Crystal record: NbW4GeSi9 (I4mm)

NbW4GeSi9 was modelled from TaW4GeSi9 (I4mm; itself made from TaW4Si10 by substitution) by replacing Ta by Nb.

How was it computed?
VASP relaxed the cell in PBE, with PBE PAW potentials (Si, Ge_d, Nb_sv, W_sv), a 500 eV cutoff, Gaussian smearing of 0.1 eV. A copy was also relaxed with the machine-learned potential MACE-MPA-0.

Computing times, on virtual CPUs of a shared server
Method | k-points | One run
PBE (VASP) | 10×10×10 | 4.4 min on 12 CPUs
r2SCAN (VASP) | 10×10×10 | 6.5 min on 12 CPUs
MACE-MPA-0 | n/a | under 1 s on 1 CPU
One run is the wall time to compute the 15-atom cell from scratch, at fixed geometry with those k-points, plus any analysis of its bands, orbitals and charges, which differs between methods.

The density of states is a broadened average over interpolated bands, and can be 20% or more from the value at the Fermi level itself.

What does the calculation predict?
Method | Formation energy (eV/atom) | Volume per atom (Å³) | Bulk modulus (GPa) | Density of states within 0.4 eV of E_F (states/eV per atom)
PBE | −0.317 | 14.06 | n/a | 0.21
MACE-MPA-0 | −0.337 | 13.88 | 267 | n/a

It has no band gap in PBE, and the states at the Fermi level are mainly W d and Nb d.

What is known of its stability?
At 0 K, MACE-MPA-0 finds no imaginary vibration in a supercell of 60 atoms.

Where are the atoms?
Tetragonal, I4mm (No. 107), with a = 3.248 Å, c = 39.962 Å
Si 2a (0, 0, 0.4653), 2a (0, 0, 0.8664), 2a (0, 0, 0.2676), 2a (0, 0, 0.0668), 2a (0, 0, 0.9319), 2a (0, 0, 0.3330), 2a (0, 0, 0.7346), 2a (0, 0, 0.1321), 2a (0, 0, 0.5336)
Ge 2a (0, 0, 0.6678)
Nb 2a (0, 0, 0.9995)
W 2a (0, 0, 0.3985), 2a (0, 0, 0.8003), 2a (0, 0, 0.2022), 2a (0, 0, 0.6003)